Relaxed structures: KLiZnTe2

Films of KLiZnTe2 with (100) faces were cut to different thicknesses. Each has the bulk's composition, and bare surfaces. The in-plane lattice was held at the bulk's, and all atoms relaxed.

KLiZnTe2 (I-4m2), relaxed in r2SCAN:
{"group": "I-4m2", "cell": {"a": 4.385, "c": 14.931}, "sites": [["K", "2a", 0, 0, 0], ["Li", "2c", 0, 0.5, 0.25], ["Te", "4e", 0, 0, 0.3579], ["Zn", "2d", 0, 0.5, 0.75]]}

KLiZnTe2 (I-4m2), relaxed in r2SCAN+D3(BJ)-ATM:
{"group": "I-4m2", "cell": {"a": 4.349, "c": 14.78}, "sites": [["K", "2a", 0, 0, 0], ["Li", "2c", 0, 0.5, 0.25], ["Te", "4e", 0, 0, 0.3592], ["Zn", "2d", 0, 0.5, 0.75]]}

The (100) surface of KLiZnTe2 (I-4m2), 4.3 Å film, relaxed in r2SCAN:
10
Lattice="4.3854 0 0 0 14.929 0 0 0 15.1681" pbc="T T F"
Te 2.193 2.425 5.09
Li 0 3.856 5.418
K 0 14.923 6.156
Te 2.193 12.299 6.992
Zn 2.193 3.82 7.213
Zn 0 11.284 7.955
Te 0 4.834 8.176
K 2.193 7.458 9.012
Li 2.193 11.32 9.75
Te 0 9.89 10.078

The (100) surface of KLiZnTe2 (I-4m2), 4.3 Å film, relaxed in PBEsol:
10
Lattice="4.3358 0 0 0 14.6791 0 0 0 15.1681" pbc="T T F"
Te 2.168 2.46 5.244
Li 0 3.869 5.706
K 0 -0.001 6.136
Te 2.168 11.987 6.674
Zn 2.168 3.704 7.447
Zn 0 11.043 7.721
Te 0 4.647 8.494
K 2.168 7.339 9.032
Li 2.168 11.209 9.462
Te 0 9.799 9.924

The (100) surface of KLiZnTe2 (I-4m2), 4.3 Å film, relaxed in r2SCAN+D3(BJ)-ATM:
10
Lattice="4.349 0 0 0 14.7783 0 0 0 15.1681" pbc="T T F"
Te 2.174 2.392 5.044
Li 0 3.838 5.382
K 0 0.016 6.223
Te 2.174 12.159 7.006
Zn 2.174 3.763 7.177
Zn 0 11.152 7.991
Te 0 4.77 8.162
K 2.174 7.405 8.945
Li 2.174 11.227 9.786
Te 0 9.781 10.124

The (100) surface of KLiZnTe2 (I-4m2), 4.3 Å film, relaxed in HSE06:
10
Lattice="4.4004 0 0 0 14.9809 0 0 0 15.1681" pbc="T T F"
Te 2.2 2.435 5.09
Li 0 3.841 5.418
K 0 14.975 6.116
Te 2.2 12.366 7.011
Zn 2.2 3.835 7.223
Zn 0 11.326 7.945
Te 0 4.876 8.157
K 2.2 7.484 9.052
Li 2.2 11.331 9.75
Te 0 9.925 10.078

The (100) surface of KLiZnTe2 (I-4m2), 8.7 Å film, relaxed in r2SCAN:
20
Lattice="4.3854 0 0 0 14.929 0 0 0 19.5044" pbc="T T F"
Te 2.193 2.14 4.848
Li 0 3.608 4.76
K 0 0.234 6.697
Zn 2.193 3.762 6.837
Te 0 5.356 7.009
Te 2.193 12.242 7.471
K 2.193 7.84 8.075
Zn 0 11.25 8.39
Te 2.193 2.059 9.205
Li 0 3.761 9.208
Te 0 9.523 10.3
Li 2.193 11.225 10.296
Zn 2.193 3.785 11.115
K 0 0.376 11.43
Te 0 4.777 12.033
Te 2.193 12.821 12.495
Zn 0 11.227 12.667
K 2.193 7.699 12.807
Te 0 9.605 14.656
Li 2.193 11.073 14.744

The (100) surface of KLiZnTe2 (I-4m2), 8.7 Å film, relaxed in PBEsol:
20
Lattice="4.3358 0 0 0 14.6791 0 0 0 19.5044" pbc="T T F"
Li 0 3.572 4.813
Te 2.168 2.088 4.881
K 0 0.223 6.711
Zn 2.168 3.701 6.871
Te 0 5.301 7.022
Te 2.168 12.01 7.475
K 2.168 7.74 8.092
Zn 0 11.029 8.417
Te 2.168 1.997 9.162
Li 0 3.715 9.206
Te 0 9.336 10.342
Li 2.168 11.055 10.299
Zn 2.168 3.689 11.087
K 0 0.401 11.412
Te 0 4.67 12.029
Te 2.168 12.64 12.482
Zn 0 11.041 12.634
K 2.168 7.562 12.793
Te 0 9.428 14.624
Li 2.168 10.912 14.692

The (100) surface of KLiZnTe2 (I-4m2), 8.7 Å film, relaxed in r2SCAN+D3(BJ)-ATM:
20
Lattice="4.349 0 0 0 14.7783 0 0 0 19.5044" pbc="T T F"
Li 0 3.585 4.75
Te 2.174 2.103 4.837
K 0 0.226 6.714
Zn 2.174 3.721 6.824
Te 0 5.323 6.999
Te 2.174 12.132 7.523
K 2.174 7.778 8.082
Zn 0 11.129 8.441
Te 2.174 2.008 9.169
Li 0 3.718 9.173
Te 0 9.397 10.336
Li 2.174 11.108 10.331
Zn 2.174 3.74 11.063
K 0 0.389 11.422
Te 0 4.743 11.981
Te 2.174 12.712 12.505
Zn 0 11.11 12.68
K 2.174 7.615 12.791
Te 0 9.492 14.667
Li 2.174 10.974 14.755

The (100) surface of KLiZnTe2 (I-4m2), 13.0 Å film, relaxed in r2SCAN:
30
Lattice="4.3854 0 0 0 14.929 0 0 0 23.8407" pbc="T T F"
Te 2.193 12.211 5.861
Te 2.193 2.103 6.51
Li 0 3.488 6.523
Zn 0 11.198 6.726
K 2.193 7.562 6.954
K 0 14.851 8.057
Te 0 5.404 8.543
Zn 2.193 3.681 8.554
Li 2.193 11.224 8.557
Te 0 9.574 8.774
Te 2.193 12.974 10.638
Te 2.193 2.315 10.9
Li 0 3.919 10.855
Zn 0 11.393 10.861
K 2.193 7.535 11.072
K 0 0.07 12.769
Te 0 9.779 12.94
Zn 2.193 3.929 12.98
Li 2.193 11.384 12.985
Te 0 5.51 13.203
Te 2.193 2.109 15.067
Li 0 3.76 15.284
Zn 0 11.145 15.287
Te 2.193 12.868 15.298
K 2.193 7.386 15.783
K 0 0.098 16.887
Zn 2.193 3.734 17.114
Te 0 9.567 17.33
Li 2.193 10.952 17.318
Te 0 4.746 17.98

The (100) surface of KLiZnTe2 (I-4m2), 13.0 Å film, relaxed in PBEsol:
30
Lattice="4.3358 0 0 0 14.6791 0 0 0 23.8407" pbc="T T F"
Te 2.168 12.035 5.949
Te 2.168 2.035 6.537
Li 0 3.438 6.564
Zn 0 11.006 6.816
K 2.168 7.467 6.973
K 0 14.635 8.165
Zn 2.168 3.617 8.566
Te 0 5.338 8.562
Li 2.168 11.041 8.622
Te 0 9.379 8.847
Te 2.168 12.781 10.686
Li 0 3.842 10.846
Te 2.168 2.233 10.882
Zn 0 11.197 10.897
K 2.168 7.39 11.052
K 0 0.051 12.789
Zn 2.168 3.857 12.943
Te 0 9.573 12.958
Li 2.168 11.181 12.994
Te 0 5.442 13.155
Te 2.168 2.039 14.994
Li 0 3.702 15.219
Zn 0 10.957 15.275
Te 2.168 12.678 15.278
K 2.168 7.295 15.676
K 0 0.127 16.867
Zn 2.168 3.666 17.025
Te 0 9.374 17.304
Li 2.168 10.777 17.276
Te 0 4.695 17.892

The (100) surface of KLiZnTe2 (I-4m2), 13.0 Å film, relaxed in r2SCAN+D3(BJ)-ATM:
30
Lattice="4.349 0 0 0 14.7783 0 0 0 23.8407" pbc="T T F"
Te 2.174 12.164 5.911
Te 2.174 2.065 6.54
Li 0 3.459 6.567
Zn 0 11.122 6.757
K 2.174 7.473 6.948
K 0 14.727 8.174
Zn 2.174 3.628 8.59
Te 0 5.357 8.591
Li 2.174 11.122 8.574
Te 0 9.466 8.775
Te 2.174 12.85 10.658
Te 2.174 2.247 10.918
Li 0 3.853 10.875
Zn 0 11.263 10.859
K 2.174 7.429 11.03
K 0 0.04 12.81
Te 0 9.636 12.923
Zn 2.174 3.874 12.981
Li 2.174 11.242 12.966
Te 0 5.461 13.183
Te 2.174 2.077 15.065
Te 2.174 12.746 15.25
Li 0 3.733 15.266
Zn 0 11.018 15.251
K 2.174 7.338 15.666
K 0 0.084 16.893
Zn 2.174 3.733 17.084
Te 0 9.454 17.3
Li 2.174 10.848 17.274
Te 0 4.775 17.93

The (100) surface of KLiZnTe2 (I-4m2), 17.3 Å film, relaxed in r2SCAN:
40
Lattice="4.3854 0 0 0 14.929 0 0 0 28.1769" pbc="T T F"
Te 2.193 11.544 5.604
Li 0 3.358 6.371
Te 2.193 1.95 6.482
Zn 0 10.826 6.679
K 2.193 7.669 6.807
Te 0 5.361 8.338
Zn 2.193 3.656 8.42
K 0 0.208 8.481
Li 2.193 11.15 8.521
Te 0 9.49 8.924
Te 2.193 12.962 10.606
Li 0 3.962 10.726
Te 2.193 2.348 10.846
K 2.193 7.432 10.902
Zn 0 11.4 10.858
K 0 0.259 12.911
Zn 2.193 3.946 12.975
Te 0 5.575 13.016
Te 0 9.826 13.016
Li 2.193 11.438 12.957
Te 2.193 2.362 15.161
Li 0 3.974 15.22
Zn 0 11.41 15.202
Te 2.193 13.04 15.161
K 2.193 7.724 15.266
Zn 2.193 3.935 17.319
Te 0 9.812 17.331
K 0 14.896 17.275
Li 2.193 11.427 17.451
Te 0 5.497 17.571
Te 2.193 2.026 19.253
Li 0 3.685 19.656
K 2.193 7.672 19.696
Zn 0 11.121 19.757
Te 2.193 12.825 19.839
K 0 0.205 21.37
Zn 2.193 3.362 21.498
Te 0 9.415 21.695
Li 2.193 10.823 21.806
Te 0 4.08 22.573

The (100) surface of KLiZnTe2 (I-4m2), 17.3 Å film, relaxed in PBEsol:
40
Lattice="4.3358 0 0 0 14.6791 0 0 0 28.1769" pbc="T T F"
Te 2.168 11.359 5.692
Te 2.168 1.921 6.544
Li 0 3.347 6.469
Zn 0 10.629 6.78
K 2.168 7.571 6.863
Te 0 5.313 8.423
K 0 0.214 8.53
Zn 2.168 3.607 8.49
Li 2.168 10.972 8.598
Te 0 9.3 9.009
Te 2.168 12.786 10.658
Li 0 3.892 10.777
Te 2.168 2.276 10.874
K 2.168 7.261 10.922
Zn 0 11.222 10.9
K 0 0.247 12.929
Zn 2.168 3.862 13
Te 0 5.493 13.043
Te 0 9.613 13.017
Li 2.168 11.227 12.958
Te 2.168 12.833 15.134
Te 2.168 2.274 15.16
Li 0 3.887 15.218
K 2.168 7.587 15.248
Zn 0 11.201 15.177
Zn 2.168 3.883 17.277
Te 0 9.616 17.303
K 0 14.6 17.255
Li 2.168 11.232 17.4
Te 0 5.447 17.519
Te 2.168 1.96 19.168
Li 0 3.632 19.579
K 2.168 7.554 19.647
Zn 0 10.947 19.687
Te 2.168 12.653 19.754
K 0 0.231 21.314
Zn 2.168 3.289 21.397
Te 0 9.26 21.633
Li 2.168 10.686 21.708
Te 0 4.019 22.485

The (100) surface of KLiZnTe2 (I-4m2), 17.3 Å film, relaxed in r2SCAN+D3(BJ)-ATM:
40
Lattice="4.349 0 0 0 14.7783 0 0 0 28.1769" pbc="T T F"
Te 2.174 12.038 5.919
Te 2.174 1.953 6.52
Li 0 3.36 6.486
Zn 0 11.039 6.798
K 2.174 7.493 6.907
K 0 14.75 8.301
Zn 2.174 3.571 8.526
Te 0 5.301 8.475
Li 2.174 11.079 8.613
Te 0 9.414 8.847
Te 2.174 12.819 10.688
Li 0 3.831 10.797
Te 2.174 2.222 10.887
K 2.174 7.339 10.934
Zn 0 11.244 10.885
K 0 0.172 12.913
Zn 2.174 3.83 12.995
Te 0 5.462 13.039
Te 0 9.626 12.993
Li 2.174 11.241 12.965
Te 2.174 12.851 15.138
Te 2.174 2.236 15.184
Li 0 3.852 15.212
Zn 0 11.219 15.182
K 2.174 7.561 15.264
K 0 14.729 17.243
Zn 2.174 3.855 17.292
Te 0 9.611 17.29
Li 2.174 11.22 17.38
Te 0 5.43 17.489
Te 2.174 2.025 19.33
Li 0 3.69 19.564
Zn 0 10.96 19.651
Te 2.174 12.69 19.701
K 2.174 7.361 19.876
K 0 0.104 21.27
Zn 2.174 3.65 21.379
Te 0 9.342 21.657
Li 2.174 10.749 21.691
Te 0 4.648 22.258

The (100) surface of KLiZnTe2 (I-4m2), 17.3 Å film, relaxed in HSE06:
40
Lattice="4.4004 0 0 0 14.9809 0 0 0 28.1769" pbc="T T F"
Te 2.2 11.55 5.555
Li 0 3.37 6.374
Te 2.2 1.982 6.458
Zn 0 10.843 6.628
K 2.2 7.66 6.802
Te 0 5.373 8.339
K 0 0.22 8.427
Zn 2.2 3.676 8.419
Li 2.2 11.163 8.487
Te 0 9.514 8.892
Te 2.2 12.993 10.564
Li 0 3.981 10.736
Zn 0 11.438 10.824
Te 2.2 2.373 10.852
K 2.2 7.472 10.91
K 0 0.276 12.892
Li 2.2 11.487 12.938
Zn 2.2 3.975 12.987
Te 0 5.601 13.028
Te 0 9.88 13.001
Te 2.2 13.092 15.149
Te 2.2 2.39 15.176
Li 0 3.997 15.239
Zn 0 11.465 15.19
K 2.2 7.766 15.284
Te 0 9.863 17.325
K 0 14.963 17.267
Zn 2.2 3.948 17.353
Li 2.2 11.472 17.441
Te 0 5.502 17.612
Te 2.2 2.024 19.285
Li 0 3.673 19.69
K 2.2 7.71 19.75
Zn 0 11.166 19.758
Te 2.2 12.864 19.838
K 0 0.17 21.375
Zn 2.2 3.353 21.549
Te 0 9.473 21.719
Li 2.2 10.861 21.803
Te 0 4.059 22.622
